Crystal record: Mg2Zn3S3Se2 (R3m)

This crystal was modelled from Cd2Zn3S3Se2 (R3m; itself made from ZnS by substitution) by replacing Cd by Mg.

PBE: plane-wave DFT (VASP), gave the structure
PET-MAD-S 1.6: machine-learned potential, relaxed for itself
revTPSS: meta-GGA DFT (VASP), at the PBE geometry

Computing times, on virtual CPUs of a shared server
Method | k-points | One run
PBE (VASP) | 7×7×7 | 5.5 min on 1 CPU
revTPSS (VASP) | 7×7×7 | 21 min on 2 CPUs
PET-MAD-S 1.6 | n/a | under 1 s on 1 CPU
One run is the wall time to compute the 10-atom cell from scratch, at fixed geometry with those k-points, plus any analysis of its bands, orbitals and charges, which differs between methods.

The formation energy's elemental references include the S8 molecule.

Band gap (eV): PBE gives 1.52, revTPSS gives 1.69
Formation energy (eV/atom): PBE gives −0.972, PET-MAD-S 1.6 gives −1.184
Volume per atom (Å³): PBE gives 22.71, PET-MAD-S 1.6 gives 22.10
Bulk modulus (GPa): PET-MAD-S 1.6 gives 61
Harmonic-mean electron mass (m_e): PBE gives 0.169
Harmonic-mean hole mass (m_e): PBE gives 0.43

In PBE the gap is direct; the valence edge is mainly Se p; the conduction edge is mainly Zn s and S s.

At 0 K, PET-MAD-S 1.6 finds no imaginary vibration in a supercell of 40 atoms.

{"space_group": "R3m (No. 160, hexagonal axes)", "abc_angstrom": [4.001, 4.001, 49.156], "angles": [90, 90, 120], "sites": [["S", "3a", 0, 0, 0.4871], ["S", "3a", 0, 0, 0.2164], ["S", "3a", 0, 0, 0.9458], ["Zn", "3a", 0, 0, 0.7334], ["Zn", "3a", 0, 0, 0.5351], ["Zn", "3a", 0, 0, 0.2644], ["Se", "3a", 0, 0, 0.6831], ["Se", "3a", 0, 0, 0.0846], ["Mg", "3a", 0, 0, 0.1375], ["Mg", "3a", 0, 0, 0.9961]]}